Relaxed structures: NbRuCo2

A uniaxial stress strained NbRuCo2 along [100]. Positive strain is tensile. The atoms and the rest of the lattice relaxed, so that the only stress is the imposed one.

NbRuCo2 (Pmm2), relaxed in PBE (SIESTA):
{"group": "Pmm2", "cell": {"a": 3.734, "b": 3.736, "c": 11.187}, "sites": [["Co", "1b", 0, 0.5, 0.1637], ["Co", "1b", 0, 0.5, 0.5053], ["Co", "1c", 0.5, 0, 0.5062], ["Co", "1c", 0.5, 0, 0.8296], ["Co", "1d", 0.5, 0.5, 0.6642], ["Co", "1d", 0.5, 0.5, 0.9975], ["Nb", "1a", 0, 0, 0.3379], ["Nb", "1a", 0, 0, 0.6638], ["Nb", "1a", 0, 0, 0.9975], ["Ru", "1b", 0, 0.5, 0.8308], ["Ru", "1c", 0.5, 0, 0.1631], ["Ru", "1d", 0.5, 0.5, 0.3403]]}

NbRuCo2 (Pmm2), -0.5% uniaxial strain along [100], relaxed in PBEsol (VASP):
{"group": "Pmm2", "cell": {"a": 3.666, "b": 3.692, "c": 11.05}, "sites": [["Co", "1b", 0, 0.5, 0.1639], ["Co", "1b", 0, 0.5, 0.5055], ["Co", "1c", 0.5, 0, 0.5062], ["Co", "1c", 0.5, 0, 0.8294], ["Co", "1d", 0.5, 0.5, 0.6642], ["Co", "1d", 0.5, 0.5, 0.9973], ["Nb", "1a", 0, 0, 0.3383], ["Nb", "1a", 0, 0, 0.6637], ["Nb", "1a", 0, 0, 0.9973], ["Ru", "1b", 0, 0.5, 0.8307], ["Ru", "1c", 0.5, 0, 0.1632], ["Ru", "1d", 0.5, 0.5, 0.3404]]}

NbRuCo2 (Pmm2), -0.5% uniaxial strain along [100], relaxed in PBE (SIESTA):
{"group": "Pmm2", "cell": {"a": 3.716, "b": 3.742, "c": 11.209}, "sites": [["Co", "1b", 0, 0.5, 0.1637], ["Co", "1b", 0, 0.5, 0.5055], ["Co", "1c", 0.5, 0, 0.5062], ["Co", "1c", 0.5, 0, 0.8296], ["Co", "1d", 0.5, 0.5, 0.6642], ["Co", "1d", 0.5, 0.5, 0.9974], ["Nb", "1a", 0, 0, 0.3381], ["Nb", "1a", 0, 0, 0.6638], ["Nb", "1a", 0, 0, 0.9974], ["Ru", "1b", 0, 0.5, 0.8308], ["Ru", "1c", 0.5, 0, 0.1631], ["Ru", "1d", 0.5, 0.5, 0.3403]]}

NbRuCo2 (Pmm2), +0.5% uniaxial strain along [100], relaxed in PBEsol (VASP):
{"group": "Pmm2", "cell": {"a": 3.678, "b": 3.703, "c": 11.011}, "sites": [["Co", "1b", 0, 0.5, 0.1705], ["Co", "1b", 0, 0.5, 0.4938], ["Co", "1c", 0.5, 0, 0.4948], ["Co", "1c", 0.5, 0, 0.8359], ["Co", "1d", 0.5, 0.5, 0.0025], ["Co", "1d", 0.5, 0.5, 0.3358], ["Nb", "1a", 0, 0, 0.0025], ["Nb", "1a", 0, 0, 0.3363], ["Nb", "1a", 0, 0, 0.662], ["Ru", "1b", 0, 0.5, 0.8369], ["Ru", "1c", 0.5, 0, 0.1693], ["Ru", "1d", 0.5, 0.5, 0.6596]]}

NbRuCo2 (Pmm2), +0.5% uniaxial strain along [100], relaxed in PBE (SIESTA):
{"group": "Pmm2", "cell": {"a": 3.73, "b": 3.753, "c": 11.166}, "sites": [["Co", "1b", 0, 0.5, 0.1704], ["Co", "1b", 0, 0.5, 0.4938], ["Co", "1c", 0.5, 0, 0.4948], ["Co", "1c", 0.5, 0, 0.8361], ["Co", "1d", 0.5, 0.5, 0.0025], ["Co", "1d", 0.5, 0.5, 0.3358], ["Nb", "1a", 0, 0, 0.0023], ["Nb", "1a", 0, 0, 0.3361], ["Nb", "1a", 0, 0, 0.6622], ["Ru", "1b", 0, 0.5, 0.837], ["Ru", "1c", 0.5, 0, 0.1692], ["Ru", "1d", 0.5, 0.5, 0.6597]]}

NbRuCo2 (Pmm2), +1% uniaxial strain along [100], relaxed in PBEsol (VASP):
{"group": "Pmm2", "cell": {"a": 3.672, "b": 3.722, "c": 10.991}, "sites": [["Co", "1b", 0, 0.5, 0.1705], ["Co", "1b", 0, 0.5, 0.4938], ["Co", "1c", 0.5, 0, 0.4949], ["Co", "1c", 0.5, 0, 0.8359], ["Co", "1d", 0.5, 0.5, 0.0024], ["Co", "1d", 0.5, 0.5, 0.3358], ["Nb", "1a", 0, 0, 0.0024], ["Nb", "1a", 0, 0, 0.3363], ["Nb", "1a", 0, 0, 0.6621], ["Ru", "1b", 0, 0.5, 0.8369], ["Ru", "1c", 0.5, 0, 0.1693], ["Ru", "1d", 0.5, 0.5, 0.6597]]}

NbRuCo2 (Pmm2), +1% uniaxial strain along [100], relaxed in PBE (SIESTA):
{"group": "Pmm2", "cell": {"a": 3.723, "b": 3.772, "c": 11.146}, "sites": [["Co", "1b", 0, 0.5, 0.1703], ["Co", "1b", 0, 0.5, 0.4938], ["Co", "1c", 0.5, 0, 0.495], ["Co", "1c", 0.5, 0, 0.836], ["Co", "1d", 0.5, 0.5, 0.0025], ["Co", "1d", 0.5, 0.5, 0.3357], ["Nb", "1a", 0, 0, 0.0022], ["Nb", "1a", 0, 0, 0.3361], ["Nb", "1a", 0, 0, 0.6624], ["Ru", "1b", 0, 0.5, 0.837], ["Ru", "1c", 0.5, 0, 0.1691], ["Ru", "1d", 0.5, 0.5, 0.6598]]}

NbRuCo2 (Pmm2), +1% uniaxial strain along [100], other dimensions held, relaxed in PBEsol (VASP):
{"group": "Pmm2", "cell": {"a": 3.685, "b": 3.722, "c": 11.03}, "sites": [["Co", "1b", 0, 0.5, 0.1705], ["Co", "1b", 0, 0.5, 0.4939], ["Co", "1c", 0.5, 0, 0.4949], ["Co", "1c", 0.5, 0, 0.8359], ["Co", "1d", 0.5, 0.5, 0.0025], ["Co", "1d", 0.5, 0.5, 0.3357], ["Nb", "1a", 0, 0, 0.0024], ["Nb", "1a", 0, 0, 0.3363], ["Nb", "1a", 0, 0, 0.6621], ["Ru", "1b", 0, 0.5, 0.8369], ["Ru", "1c", 0.5, 0, 0.1693], ["Ru", "1d", 0.5, 0.5, 0.6597]]}

NbRuCo2 (Pmm2), +1% uniaxial strain along [100], other dimensions held, relaxed in PBE (SIESTA):
{"group": "Pmm2", "cell": {"a": 3.736, "b": 3.772, "c": 11.187}, "sites": [["Co", "1b", 0, 0.5, 0.1704], ["Co", "1b", 0, 0.5, 0.4938], ["Co", "1c", 0.5, 0, 0.495], ["Co", "1c", 0.5, 0, 0.836], ["Co", "1d", 0.5, 0.5, 0.0025], ["Co", "1d", 0.5, 0.5, 0.3356], ["Nb", "1a", 0, 0, 0.0022], ["Nb", "1a", 0, 0, 0.3362], ["Nb", "1a", 0, 0, 0.6624], ["Ru", "1b", 0, 0.5, 0.837], ["Ru", "1c", 0.5, 0, 0.1691], ["Ru", "1d", 0.5, 0.5, 0.6598]]}
